Monoclinic BaGaSnSb3 from first principles

The starting structure is a calculated one from the Alexandria database (agm005033265).

How was it computed?
r2SCAN: meta-GGA DFT (VASP), gave the structure
PBEsol: plane-wave DFT (VASP), relaxed for itself
MACE-MPA-0: machine-learned potential, relaxed for itself
vdW-DF2: plane-wave DFT (VASP), relaxed for itself

Computing times, on virtual CPUs of a shared AMD EPYC server
Method | k-points | One run
r2SCAN (VASP) | 4×8×4 | not given
r2SCAN (GPAW) | 4×8×4 | 12 min on 8 CPUs
PBEsol (VASP) | 4×8×4 | not given
vdW-DF2 (VASP) | 4×8×4 | not given
MACE-MPA-0 | n/a | under 1 s on 1 CPU
One run is the wall time to compute the 12-atom cell from scratch, at fixed geometry with those k-points, plus any analysis of its bands, orbitals and charges, which differs between methods.

vdW-DF2 is the second nonlocal van der Waals functional, made for molecules. The density of states is a broadened average over interpolated bands, and can be 20% or more from the value at the Fermi level itself.

Where are the atoms?
The crystal is monoclinic (P21/m). Its primitive cell in POSCAR format:
BaGaSnSb3
1.0
9.2423 0 -0.0201
0 4.5145 0
-0.9717 0 9.6704
Ga Sn Sb Ba
2 2 6 2
Direct
0.85 0.75 0.466
0.15 0.25 0.534
0.3892 0.75 0.8577
0.6108 0.25 0.1423
0.0902 0.75 0.6745
0.9098 0.25 0.3255
0.5517 0.75 0.4199
0.4483 0.25 0.5801
0.7 0.75 0.9772
0.3 0.25 0.0228
0.1889 0.75 0.2636
0.8111 0.25 0.7364

What does the calculation predict?
Formation energy (eV/atom): r2SCAN gives −0.406, PBEsol gives −0.340, MACE-MPA-0 gives −0.341, vdW-DF2 gives −0.349
Volume per atom (Å³): r2SCAN gives 33.62, PBEsol gives 31.64, MACE-MPA-0 gives 34.48, vdW-DF2 gives 38.91
Bulk modulus (GPa): MACE-MPA-0 gives 26
Density of states within 0.4 eV of E_F (states/eV per atom): r2SCAN gives 0.19, PBEsol gives 0.26, vdW-DF2 gives 0.31

It has no band gap in r2SCAN.

What is known of its stability?
At 0 K, MACE-MPA-0 finds no imaginary vibration in a supercell of 24 atoms.